Crystal record: Cu8Ni4InSn3 (I4mm)

Cu8Ni4InSn3 was derived from Ag2NiSn (P21/m; itself made from Ag3Sn by substitution) by replacing Ag by Cu, then replacing 25% of the Sn by In in an ordered pattern.

Our DFT code relaxed the cell in r2SCAN, with our DFT code's soft PAW datasets, plane waves to 500 eV, Gaussian smearing of 0.1 eV. A copy was also relaxed with the hybrid HSE06 (our DFT code) and PBEsol (our DFT code).

Computing times, on virtual CPUs of a shared AMD EPYC server
Method | k-points | One run
r2SCAN (our DFT code) | 6×6×6 | 2.7 min on 1 CPU
r2SCAN (VASP) | 6×6×6 | not given
PBEsol (our DFT code) | 6×6×6 | 1.9 min on 1 CPU
r2SCAN (our DFT code, second run) | 6×6×6 | 2 min on 1 CPU
HISS (our DFT code) | 6×6×6 | 89 s on 16 CPUs
HSE06 (our DFT code) | 6×6×6 | 2.9 min on 16 CPUs
One run is the wall time to compute the 16-atom cell from scratch, at fixed geometry with those k-points, plus any analysis of its bands, orbitals and charges, which differs between methods.

The properties listed below are for a state with no moment on Ni. HSE06 tends to make a metal's bands too wide and its moments too large, so a GGA is often nearer to measurement. The density of states is a broadened average over interpolated bands, and can be 20% or more from the value at the Fermi level itself.

The crystal is tetragonal (I4mm). Its primitive cell in extended XYZ format, in Å:
16
Lattice="-3.8611 3.8611 -0.0003 -3.8611 -3.8611 -0.0003 3.8605 0 7.2203" pbc="T T T"
Ni -2.884 -0.965 0.007
Ni -2.908 2.896 0.007
Ni -0.965 0.953 0.007
Ni -4.826 0.977 0.006
Cu 0.965 0.965 5.46
Cu -2.896 0.965 5.459
Cu -0.965 -0.965 1.801
Cu -4.827 -0.965 1.738
Cu -2.906 -0.965 3.605
Cu -2.886 2.896 3.605
Cu -4.827 0.955 3.605
Cu -0.966 0.975 3.605
In -0.966 -0.965 5.489
Sn -0.966 2.896 5.505
Sn -2.896 -2.896 1.709
Sn -2.896 0.965 1.709

Property | Method and value
Formation energy (eV/atom) | r2SCAN gives −0.015, HSE06 gives −0.097, PBEsol gives −0.064
Volume per atom (Å³) | r2SCAN gives 13.45, HSE06 gives 13.73, PBEsol gives 13.28
Density of states within 0.4 eV of E_F (states/eV per atom) | r2SCAN gives 0.43, HSE06 gives 0.30, PBEsol gives 0.45

It has no band gap in r2SCAN. It has none in HISS or HSE06 either.

At 0 K, PBEsol finds no imaginary vibration at the zone centre.